Crystal record: CsRbH2Te2 (P21/m)

CsRbH2Te2 was modelled from CsHSe (P21/m) by replacing Se by Te, then making a 2 + 2 superlattice of Cs and Rb (001) planes (on the ordered crystal's own axes).

Our DFT code relaxed the cell in HSE06, with our DFT code's soft PAW datasets, plane waves to 420 eV, Gaussian smearing of 0.02 eV. A copy was also relaxed with r2SCAN (our DFT code) and the machine-learned potential SevenNet-0.

Computing times, on virtual CPUs of a shared AMD EPYC server
Method | k-points | One run
HSE06 (our DFT code) | 5×4×2 | 64 s on 4 CPUs
HSE06 (VASP) | 3×3×1 | not given
r2SCAN (our DFT code) | 5×4×2 | 87 s on 1 CPU
r2SCAN+D3(BJ)-ATM (our DFT code) | 5×4×2 | 61 s on 1 CPU
TM (VASP) | 5×4×2 | not given
r2SCANh (VASP) | 3×2×1 | not given
SevenNet-0 | n/a | under 1 s on 1 CPU
One run is the wall time to compute the 12-atom cell from scratch, at fixed geometry with those k-points, plus any analysis of its bands, orbitals and charges, which differs between methods. Semilocal runs correct the energies, forces and stresses of HSE06 (VASP) for a coarse k-mesh, and a single run's time leaves them out.

Spin-orbit coupling is left out of the properties listed below, though the crystal holds Te.

Monoclinic, P21/m (No. 11), with a = 5.147 Å, b = 5.910 Å, c = 15.371 Å, β = 97.0°
H 2e (0.331, 1/4, 0.8117), 2e (0.838, 1/4, 0.3006)
Te 2e (0.115, 1/4, 0.8841), 2e (0.618, 1/4, 0.3714)
Rb 2e (0.384, 1/4, 0.1230)
Cs 2e (0.121, 3/4, 0.3716)

Property | Method and value
Band gap (eV) | HSE06 gives 3.33, r2SCAN gives 2.94
Formation energy (eV/atom) | HSE06 gives −0.616, r2SCAN gives −0.663, SevenNet-0 gives −0.529
Volume per atom (Å³) | HSE06 gives 38.66, r2SCAN gives 37.80, SevenNet-0 gives 36.84
Harmonic-mean electron mass (m_e) | HSE06 gives 0.374
Harmonic-mean hole mass (m_e) | HSE06 gives 0.86, r2SCAN gives 0.86

In HSE06 the gap is direct in this ordered cell; the valence edge is mainly Te p; the conduction edge is mainly Te s. TM in the program VASP disagrees on the harmonic-mean electron mass, giving 0.672 m_e.

At 0 K, r2SCAN+D3(BJ)-ATM in our DFT code finds a vibration that is very soft or unstable.